Relaxed structures: Sr2Zn2GeSn

Films of Sr2Zn2GeSn with (11-20) faces were cut to different thicknesses. Each has the bulk's composition, and bare surfaces. The in-plane lattice was held at the bulk's, and all atoms relaxed.

Sr2Zn2GeSn (P-6m2), relaxed in r2SCAN+rVV10:
{"group": "P-6m2", "cell": {"a": 4.463, "c": 9.04}, "sites": [["Ge", "1e", "2/3", "1/3", 0], ["Sn", "1d", "1/3", "2/3", 0.5], ["Sr", "2g", 0, 0, 0.2416], ["Zn", "1c", "1/3", "2/3", 0], ["Zn", "1f", "2/3", "1/3", 0.5]]}

The (11-20) surface of Sr2Zn2GeSn (P-6m2), 4.5 Å film, relaxed in r2SCAN:
12
Lattice="9.1268 0 0 0 7.7552 0 0 0 15.2257" pbc="T T F"
Sn 4.563 1.397 6.288
Sr 2.225 3.936 6.58
Sr 6.902 3.936 6.58
Zn 0 1.017 6.658
Ge 0 6.351 6.689
Zn 4.563 6.63 6.752
Ge 0 2.473 8.537
Zn 4.563 2.752 8.474
Sr 2.225 0.058 8.645
Sr 6.902 0.058 8.645
Zn 0 4.895 8.568
Sn 4.563 5.274 8.938

The (11-20) surface of Sr2Zn2GeSn (P-6m2), 4.5 Å film, relaxed in PBEsol:
12
Lattice="8.9409 0 0 0 7.7078 0 0 0 15.2257" pbc="T T F"
Sn 4.47 1.377 6.281
Zn 0 1.043 6.629
Sr 2.18 3.91 6.598
Sr 6.761 3.91 6.598
Ge 0 6.323 6.679
Zn 4.47 6.562 6.735
Ge 0 2.469 8.547
Zn 4.47 2.708 8.491
Sr 2.18 0.056 8.628
Sr 6.761 0.056 8.628
Zn 0 4.897 8.597
Sn 4.47 5.231 8.945

The (11-20) surface of Sr2Zn2GeSn (P-6m2), 4.5 Å film, relaxed in r2SCAN+rVV10:
12
Lattice="9.0384 0 0 0 7.7307 0 0 0 15.2257" pbc="T T F"
Sn 4.519 1.382 6.285
Sr 2.203 3.924 6.57
Sr 6.835 3.924 6.57
Zn 0 1.025 6.654
Ge 0 6.339 6.686
Zn 4.519 6.597 6.753
Ge 0 2.474 8.54
Zn 4.519 2.732 8.473
Zn 0 4.891 8.571
Sr 2.203 0.059 8.655
Sr 6.835 0.059 8.655
Sn 4.519 5.248 8.941

The (11-20) surface of Sr2Zn2GeSn (P-6m2), 6.7 Å film, relaxed in r2SCAN:
18
Lattice="9.1268 0 0 0 7.7552 0 0 0 17.4515" pbc="T T F"
Sn 4.563 1.559 6.171
Ge 0 6.259 6.433
Sr 2.157 3.908 6.535
Sr 6.969 3.908 6.535
Zn 4.563 6.799 6.63
Zn 0 0.903 6.747
Zn 4.563 2.356 8.726
Ge 0 2.642 8.726
Sn 4.563 5.061 8.726
Zn 0 5.334 8.726
Sr 2.271 7.744 8.726
Sr 6.856 7.744 8.726
Zn 0 0.903 10.704
Zn 4.563 6.799 10.822
Sr 2.157 3.908 10.917
Sr 6.969 3.908 10.917
Ge 0 6.259 11.018
Sn 4.563 1.559 11.28

The (11-20) surface of Sr2Zn2GeSn (P-6m2), 6.7 Å film, relaxed in PBEsol:
18
Lattice="8.9409 0 0 0 7.7078 0 0 0 17.4515" pbc="T T F"
Sn 4.47 1.525 6.177
Ge 0 6.255 6.442
Sr 2.114 3.888 6.534
Sr 6.827 3.888 6.534
Zn 4.47 6.697 6.598
Zn 0 0.968 6.729
Zn 4.47 2.324 8.726
Ge 0 2.637 8.726
Sn 4.47 5.008 8.726
Zn 0 5.289 8.726
Sr 2.218 7.689 8.726
Sr 6.723 7.689 8.726
Zn 0 0.968 10.723
Sr 2.114 3.888 10.917
Sr 6.827 3.888 10.917
Zn 4.47 6.697 10.854
Ge 0 6.255 11.009
Sn 4.47 1.525 11.275

The (11-20) surface of Sr2Zn2GeSn (P-6m2), 6.7 Å film, relaxed in r2SCAN+rVV10:
18
Lattice="9.0384 0 0 0 7.7307 0 0 0 17.4515" pbc="T T F"
Sn 4.519 1.535 6.18
Ge 0 6.262 6.447
Sr 2.137 3.898 6.523
Sr 6.901 3.898 6.523
Zn 4.519 6.749 6.625
Zn 0 0.935 6.739
Zn 4.519 2.345 8.726
Ge 0 2.638 8.726
Sn 4.519 5.034 8.726
Zn 0 5.303 8.726
Sr 2.242 7.717 8.726
Sr 6.796 7.717 8.726
Zn 0 0.935 10.712
Zn 4.519 6.749 10.827
Sr 2.137 3.898 10.928
Sr 6.901 3.898 10.928
Ge 0 6.262 11.004
Sn 4.519 1.535 11.272

The (11-20) surface of Sr2Zn2GeSn (P-6m2), 8.9 Å film, relaxed in r2SCAN:
24
Lattice="9.1268 0 0 0 7.7552 0 0 0 19.6772" pbc="T T F"
Sn 4.563 1.541 6.164
Sr 2.168 3.929 6.539
Sr 6.959 3.929 6.539
Ge 0 6.291 6.629
Zn 4.563 6.815 6.635
Zn 0 0.929 6.85
Zn 4.563 2.473 8.625
Sn 4.563 5.126 8.646
Ge 0 2.613 8.662
Zn 0 5.191 8.817
Sr 2.262 7.725 8.781
Sr 6.865 7.725 8.781
Zn 0 1.314 10.861
Sr 2.262 3.847 10.896
Sr 6.865 3.847 10.896
Sn 4.563 1.249 11.031
Ge 0 6.491 11.016
Zn 4.563 6.351 11.052
Zn 0 4.806 12.827
Ge 0 2.414 13.048
Zn 4.563 2.937 13.042
Sr 2.168 0.051 13.138
Sr 6.959 0.051 13.138
Sn 4.563 5.418 13.513

The (11-20) surface of Sr2Zn2GeSn (P-6m2), 8.9 Å film, relaxed in PBEsol:
24
Lattice="8.9409 0 0 0 7.7078 0 0 0 19.6772" pbc="T T F"
Sn 4.47 1.521 6.174
Sr 2.125 3.901 6.564
Sr 6.816 3.901 6.564
Ge 0 6.263 6.633
Zn 4.47 6.744 6.631
Zn 0 0.957 6.826
Zn 4.47 2.45 8.633
Ge 0 2.608 8.674
Sn 4.47 5.087 8.659
Zn 0 5.164 8.824
Sr 2.212 7.679 8.78
Sr 6.728 7.679 8.78
Zn 0 1.311 10.853
Sr 2.212 3.825 10.898
Sr 6.728 3.825 10.898
Sn 4.47 1.233 11.018
Zn 4.47 6.304 11.044
Ge 0 6.462 11.004
Zn 0 4.811 12.852
Ge 0 2.409 13.044
Zn 4.47 2.89 13.046
Sr 2.125 0.048 13.113
Sr 6.816 0.048 13.113
Sn 4.47 5.375 13.503

The (11-20) surface of Sr2Zn2GeSn (P-6m2), 8.9 Å film, relaxed in r2SCAN+rVV10:
24
Lattice="9.0384 0 0 0 7.7307 0 0 0 19.6772" pbc="T T F"
Sn 4.519 1.524 6.176
Sr 2.148 3.917 6.535
Sr 6.89 3.917 6.535
Ge 0 6.281 6.635
Zn 4.519 6.777 6.638
Zn 0 0.941 6.844
Zn 4.519 2.464 8.631
Ge 0 2.61 8.668
Sn 4.519 5.105 8.653
Zn 0 5.175 8.817
Sr 2.238 7.702 8.783
Sr 6.801 7.702 8.783
Zn 0 1.31 10.86
Sr 2.238 3.837 10.894
Sr 6.801 3.837 10.894
Sn 4.519 1.24 11.025
Zn 4.519 6.329 11.047
Ge 0 6.475 11.009
Zn 0 4.806 12.833
Ge 0 2.416 13.043
Zn 4.519 2.912 13.039
Sr 2.148 0.052 13.142
Sr 6.89 0.052 13.142
Sn 4.519 5.39 13.501
